Relaxed structures: LiTiO2

One point defect at a time was put into LiTiO2: Li vacancy; O vacancy. The perfect cell has 28 atoms. Its lattice was held, and the atoms relaxed.

A neutral Li vacancy in LiTiO2 (R-3m), 28-atom cell, relaxed in PBEsol:
{"group": "R-3", "cell": {"a": 7.609, "c": 14.808}, "sites": [["Li", "18f", 0.0517, 0.8063, 0.667], ["O", "6c", 0, 0, 0.2469], ["O", "18f", 0.0466, 0.8092, 0.4218], ["O", "18f", 0.0513, 0.8024, 0.91], ["Ti", "3b", 0, 0, 0.5], ["Ti", "18f", 0.0492, 0.8172, 0.1639]]}

A neutral O vacancy in LiTiO2 (R-3m), 28-atom cell, relaxed in PBEsol:
{"group": "R3", "cell": {"a": 7.609, "c": 14.808}, "sites": [["Li", "3a", 0, 0, 0.9304], ["Li", "9b", 0.0445, 0.8078, 0.5948], ["Li", "9b", 0.1312, 0.4148, 0.9313], ["O", "3a", 0, 0, 0.6782], ["O", "9b", 0.0488, 0.8117, 0.3471], ["O", "9b", 0.0521, 0.808, 0.8439], ["O", "9b", 0.1418, 0.4275, 0.6837], ["O", "9b", 0.1427, 0.4271, 0.1718], ["Ti", "3a", 0, 0, 0.4252], ["Ti", "9b", 0.0436, 0.8078, 0.0957], ["Ti", "9b", 0.1526, 0.4346, 0.4288]]}
